Relaxed structures: HfCoSi

Films of HfCoSi with (100) faces were cut to different thicknesses. Each has the bulk's composition, and bare surfaces. Indices refer to the conventional cell of the ordered crystal (I4/mmm). The in-plane lattice was held at the bulk's, and all atoms relaxed.

HfCoSi (I4/mmm), relaxed in PBEsol:
{"group": "I4/mmm", "cell": {"a": 3.684, "c": 12.658}, "sites": [["Co", "4c", 0, 0.5, 0], ["Hf", "4e", 0, 0, 0.166], ["Si", "4e", 0, 0, 0.389]]}

HfCoSi (I4/mmm), relaxed in r2SCAN+rVV10:
{"group": "I4/mmm", "cell": {"a": 3.69, "c": 12.682}, "sites": [["Co", "4c", 0, 0.5, 0], ["Hf", "4e", 0, 0, 0.1658], ["Si", "4e", 0, 0, 0.3898]]}

The (100) surface of HfCoSi (I4/mmm), 3.7 Å film, relaxed in r2SCAN:
12
Lattice="12.7164 0 0 0 3.6986 0 0 0 14.8422" pbc="T T F"
Si 1.414 1.849 6.319
Si 11.303 1.849 6.319
Co 0 0 6.522
Co 6.358 0 6.569
Hf 4.535 1.849 6.609
Hf 8.181 1.849 6.609
Hf 1.823 0 8.233
Hf 10.894 0 8.233
Co 0 1.849 8.273
Co 6.358 1.849 8.32
Si 4.945 0 8.523
Si 7.772 0 8.523

The (100) surface of HfCoSi (I4/mmm), 3.7 Å film, relaxed in PBEsol:
12
Lattice="12.6583 0 0 0 3.6841 0 0 0 14.8422" pbc="T T F"
Si 1.41 1.842 6.294
Si 11.249 1.842 6.294
Co 0 0 6.503
Co 6.329 0 6.592
Hf 4.492 1.842 6.641
Hf 8.167 1.842 6.641
Hf 1.837 0 8.201
Hf 10.821 0 8.201
Co 0 1.842 8.25
Co 6.329 1.842 8.339
Si 4.92 0 8.548
Si 7.739 0 8.548

The (100) surface of HfCoSi (I4/mmm), 3.7 Å film, relaxed in r2SCAN+rVV10:
12
Lattice="12.6808 0 0 0 3.69 0 0 0 14.8422" pbc="T T F"
Si 1.419 1.845 6.317
Si 11.262 1.845 6.317
Co 0 0 6.522
Co 6.34 0 6.574
Hf 4.517 1.845 6.608
Hf 8.164 1.845 6.608
Hf 1.823 0 8.234
Hf 10.858 0 8.234
Co 0 1.845 8.268
Co 6.34 1.845 8.32
Si 4.922 0 8.525
Si 7.759 0 8.525

The (100) surface of HfCoSi (I4/mmm), 5.5 Å film, relaxed in r2SCAN:
18
Lattice="12.7164 0 0 0 3.6986 0 0 0 16.6844" pbc="T T F"
Hf 4.657 1.849 6.33
Hf 8.059 1.849 6.33
Si 1.338 1.849 6.414
Si 11.379 1.849 6.414
Co 0 0 6.586
Co 6.358 0 6.56
Hf 1.995 0 8.342
Si 4.869 0 8.342
Si 7.848 0 8.342
Hf 10.722 0 8.342
Co 0 1.849 8.342
Co 6.358 1.849 8.342
Co 0 0 10.099
Co 6.358 0 10.124
Si 1.338 1.849 10.271
Si 11.379 1.849 10.271
Hf 4.657 1.849 10.355
Hf 8.059 1.849 10.355

The (100) surface of HfCoSi (I4/mmm), 5.5 Å film, relaxed in PBEsol:
18
Lattice="12.6583 0 0 0 3.6841 0 0 0 16.6844" pbc="T T F"
Si 1.361 1.842 6.435
Hf 4.557 1.842 6.387
Hf 8.101 1.842 6.387
Si 11.297 1.842 6.435
Co 0 0 6.597
Co 6.329 0 6.553
Hf 2.026 0 8.342
Si 4.856 0 8.342
Si 7.803 0 8.342
Hf 10.632 0 8.342
Co 0 1.842 8.342
Co 6.329 1.842 8.342
Co 0 0 10.087
Co 6.329 0 10.131
Si 1.361 1.842 10.25
Si 11.297 1.842 10.25
Hf 4.557 1.842 10.297
Hf 8.101 1.842 10.297

The (100) surface of HfCoSi (I4/mmm), 5.5 Å film, relaxed in r2SCAN+rVV10:
18
Lattice="12.6808 0 0 0 3.69 0 0 0 16.6844" pbc="T T F"
Hf 4.633 1.845 6.335
Hf 8.047 1.845 6.335
Si 1.341 1.845 6.414
Si 11.339 1.845 6.414
Co 0 0 6.587
Co 6.34 0 6.561
Hf 1.994 0 8.342
Si 4.854 0 8.342
Si 7.827 0 8.342
Hf 10.687 0 8.342
Co 0 1.845 8.342
Co 6.34 1.845 8.342
Co 0 0 10.097
Co 6.34 0 10.123
Si 1.341 1.845 10.27
Hf 4.633 1.845 10.349
Hf 8.047 1.845 10.349
Si 11.339 1.845 10.27

The (100) surface of HfCoSi (I4/mmm), 7.4 Å film, relaxed in r2SCAN:
24
Lattice="12.7164 0 0 0 3.6986 0 0 0 18.5266" pbc="T T F"
Si 1.345 1.849 6.289
Si 11.372 1.849 6.289
Co 0 0 6.435
Hf 4.668 1.849 6.523
Hf 8.049 1.849 6.523
Co 6.358 0 6.721
Hf 2.12 0 8.116
Hf 10.596 0 8.116
Co 0 1.849 8.21
Si 4.909 0 8.533
Si 7.808 0 8.533
Co 6.358 1.849 8.51
Co 0 0 10.016
Si 1.449 1.849 9.993
Si 11.267 1.849 9.993
Co 6.358 0 10.317
Hf 4.238 1.849 10.411
Hf 8.479 1.849 10.411
Co 0 1.849 11.805
Hf 1.69 0 12.003
Hf 11.026 0 12.003
Co 6.358 1.849 12.091
Si 5.014 0 12.238
Si 7.703 0 12.238

The (100) surface of HfCoSi (I4/mmm), 7.4 Å film, relaxed in PBEsol:
24
Lattice="12.6583 0 0 0 3.6841 0 0 0 18.5266" pbc="T T F"
Si 1.355 1.842 6.297
Si 11.303 1.842 6.297
Co 0 0 6.444
Hf 4.603 1.842 6.572
Hf 8.056 1.842 6.572
Co 6.329 0 6.735
Hf 2.13 0 8.114
Hf 10.528 0 8.114
Co 0 1.842 8.203
Co 6.329 1.842 8.52
Si 4.879 0 8.554
Si 7.78 0 8.554
Co 0 0 10.007
Si 1.45 1.842 9.972
Si 11.208 1.842 9.972
Co 6.329 0 10.324
Hf 4.199 1.842 10.413
Hf 8.46 1.842 10.413
Co 0 1.842 11.791
Hf 1.726 0 11.955
Hf 10.932 0 11.955
Co 6.329 1.842 12.083
Si 4.974 0 12.229
Si 7.684 0 12.229

The (100) surface of HfCoSi (I4/mmm), 7.4 Å film, relaxed in r2SCAN+rVV10:
24
Lattice="12.6808 0 0 0 3.69 0 0 0 18.5266" pbc="T T F"
Si 1.348 1.845 6.29
Si 11.333 1.845 6.29
Co 0 0 6.44
Hf 4.643 1.845 6.53
Hf 8.038 1.845 6.53
Co 6.34 0 6.723
Hf 2.117 0 8.12
Hf 10.564 0 8.12
Co 0 1.845 8.209
Si 4.895 0 8.535
Si 7.786 0 8.535
Co 6.34 1.845 8.512
Co 0 0 10.015
Si 1.446 1.845 9.992
Si 11.235 1.845 9.992
Co 6.34 0 10.318
Hf 4.224 1.845 10.407
Hf 8.457 1.845 10.407
Co 0 1.845 11.803
Hf 1.698 0 11.997
Hf 10.983 0 11.997
Co 6.34 1.845 12.087
Si 4.993 0 12.236
Si 7.688 0 12.236

The (100) surface of HfCoSi (I4/mmm), 9.2 Å film, relaxed in r2SCAN:
30
Lattice="12.7164 0 0 0 3.6986 0 0 0 20.3688" pbc="T T F"
Si 1.322 1.849 6.389
Hf 4.63 1.849 6.409
Hf 8.086 1.849 6.409
Si 11.394 1.849 6.389
Co 0 0 6.549
Co 6.358 0 6.568
Hf 2.068 0 8.264
Hf 10.649 0 8.264
Co 0 1.849 8.34
Si 4.91 0 8.374
Si 7.807 0 8.374
Co 6.358 1.849 8.358
Co 0 0 10.184
Co 6.358 0 10.184
Si 1.404 1.849 10.184
Hf 4.22 1.849 10.184
Hf 8.496 1.849 10.184
Si 11.312 1.849 10.184
Si 4.91 0 11.995
Si 7.807 0 11.995
Co 0 1.849 12.028
Co 6.358 1.849 12.01
Hf 2.068 0 12.105
Hf 10.649 0 12.105
Co 0 0 13.82
Co 6.358 0 13.801
Si 1.322 1.849 13.98
Hf 4.63 1.849 13.959
Hf 8.086 1.849 13.959
Si 11.394 1.849 13.98

The (100) surface of HfCoSi (I4/mmm), 9.2 Å film, relaxed in PBEsol:
30
Lattice="12.6583 0 0 0 3.6841 0 0 0 20.3688" pbc="T T F"
Si 1.334 1.842 6.411
Hf 4.567 1.842 6.449
Hf 8.091 1.842 6.449
Si 11.324 1.842 6.411
Co 0 0 6.564
Co 6.329 0 6.574
Hf 2.07 0 8.276
Hf 10.588 0 8.276
Co 0 1.842 8.347
Si 4.878 0 8.387
Si 7.78 0 8.387
Co 6.329 1.842 8.363
Co 0 0 10.184
Co 6.329 0 10.184
Si 1.409 1.842 10.184
Hf 4.192 1.842 10.184
Hf 8.467 1.842 10.184
Si 11.25 1.842 10.184
Si 4.878 0 11.982
Si 7.78 0 11.982
Co 0 1.842 12.022
Co 6.329 1.842 12.006
Hf 2.07 0 12.093
Hf 10.588 0 12.093
Co 0 0 13.805
Co 6.329 0 13.795
Hf 4.567 1.842 13.92
Hf 8.091 1.842 13.92
Si 1.334 1.842 13.958
Si 11.324 1.842 13.958

The (100) surface of HfCoSi (I4/mmm), 9.2 Å film, relaxed in r2SCAN+rVV10:
30
Lattice="12.6808 0 0 0 3.69 0 0 0 20.3688" pbc="T T F"
Si 1.327 1.845 6.393
Hf 4.601 1.845 6.421
Hf 8.08 1.845 6.421
Si 11.354 1.845 6.393
Co 0 0 6.555
Co 6.34 0 6.573
Hf 2.064 0 8.27
Hf 10.617 0 8.27
Co 0 1.845 8.342
Si 4.894 0 8.378
Si 7.786 0 8.378
Co 6.34 1.845 8.363
Co 0 0 10.184
Co 6.34 0 10.184
Si 1.401 1.845 10.184
Hf 4.206 1.845 10.184
Hf 8.475 1.845 10.184
Si 11.28 1.845 10.184
Si 4.894 0 11.991
Si 7.786 0 11.991
Co 0 1.845 12.027
Co 6.34 1.845 12.006
Hf 2.064 0 12.099
Hf 10.617 0 12.099
Co 0 0 13.814
Co 6.34 0 13.796
Hf 4.601 1.845 13.947
Hf 8.08 1.845 13.947
Si 1.327 1.845 13.976
Si 11.354 1.845 13.976
